Computed properties of CrFeCo2N4 (Cm)

The starting structure is that of CoMnN2 (R3m), with Mn replaced by equal parts of Cr and Fe in one ordered arrangement.

r2SCAN: meta-GGA DFT (VASP), gave the structure
PBEsol: plane-wave DFT (VASP), relaxed for itself
MACE-MPA-0: machine-learned potential, relaxed for itself

Computing times, on virtual CPUs of a shared Intel Xeon server
Method | k-points | One run
r2SCAN (VASP) | 13×13×8 | 6.4 min on 16 CPUs
PBEsol (VASP) | 13×13×8 | 2.4 min on 8 CPUs
SCAN (VASP) | 13×13×8 | 13 min on 8 CPUs
MACE-MPA-0 | n/a | under 1 s on 1 CPU
One run is the wall time to compute the 8-atom cell from scratch, at fixed geometry with those k-points, plus any analysis of its bands, orbitals and charges, which differs between methods.

The properties listed below are for a state with no moment on Co, Cr or Fe. The density of states is a broadened average over interpolated bands, and can be 20% or more from the value at the Fermi level itself.

The crystal is monoclinic (Cm). Its primitive cell in POSCAR format:
CrFeCo2N4
1.0
-1.5014 4.9634 -0.0051
1.5014 4.9634 -0.0051
0 -0.915 -5.1252
N Cr Fe Co
4 1 1 2
Direct
0.5998 0.5998 0.5324
0.3419 0.3419 0.7834
0.0948 0.0948 0.0321
0.8457 0.8457 0.2805
0.2779 0.2779 0.0915
0.7799 0.7799 0.5941
0.5347 0.5347 0.8363
0.0389 0.0389 0.3541

Property | r2SCAN | PBEsol | MACE-MPA-0
Formation energy (eV/atom) | −0.112 | −0.290 | −0.113
Volume per atom (Å³) | 9.55 | 9.36 | 9.54
Bulk modulus (GPa) | n/a | n/a | 84
Density of states at E_F (states/eV per atom) | 0.68 | 0.70 | n/a

It has no band gap in r2SCAN, and the states at the Fermi level are mainly Co d and Cr d.

At 0 K, MACE-MPA-0 finds no imaginary vibration in a supercell of 64 atoms.